Computed properties of Pb2TiMnO6 (P4/mmm)

This crystal was modelled from Sr2TiMnO6 (P4/mmm; itself made from SrTiO3 by substitution) by replacing Sr by Pb.

VASP relaxed the cell in PBEsol, with PBE PAW potentials (O, Ti_sv, Mn_pv, Pb_d), a 520 eV cutoff, Gaussian smearing of 0.1 eV. A copy was also relaxed with the machine-learned potential PET-OMat-S.

Computing times, on virtual CPUs of a shared server
Method | k-points | One run
PBEsol (VASP) | 9×9×5 | 3 min on 4 CPUs
PET-OMat-S | n/a | under 1 s on 1 CPU
One run is the wall time to compute the 10-atom cell from scratch, at fixed geometry with those k-points, plus any analysis of its bands, orbitals and charges, which differs between methods.

A machine-learned potential finds that this structure, once disturbed, distorts and gains at least 11 meV per atom. The density of states is a broadened average over interpolated bands, and can be 20% or more from the value at the Fermi level itself. PBEsol often misses the gap of magnetic compounds like this one. The formation energy's elemental references include antiferromagnetic fcc Mn. The spins were started parallel, and another order may lie lower.

The crystal is tetragonal (P4/mmm). Its primitive cell in fractional coordinates:
a, b, c = 3.884, 3.884, 7.694 Å; α, β, γ = 90°, 90°, 90°
O 0 0.5 0
O 0.5 0 0
O 0.5 0.5 0.757
O 0 0.5 0.5
O 0.5 0 0.5
O 0.5 0.5 0.243
Ti 0.5 0.5 0.5
Mn 0.5 0.5 0
Pb 0 0 0.7578
Pb 0 0 0.2422

Property | Method and value
Formation energy (eV/atom) | PBEsol gives −1.941
Spin moment per atom (μB) | PBEsol gives 0.30
Volume per atom (Å³) | PBEsol gives 11.61, PET-OMat-S gives 12.25
Bulk modulus (GPa) | PET-OMat-S gives 153
Density of states at E_F (states/eV per atom) | PBEsol gives 0.15

It has no band gap in PBEsol, and the states at the Fermi level are mainly Mn d and O p.

At 0 K, PET-OMat-S finds it unstable, with imaginary vibration at the zone centre (down to 157i cm⁻¹).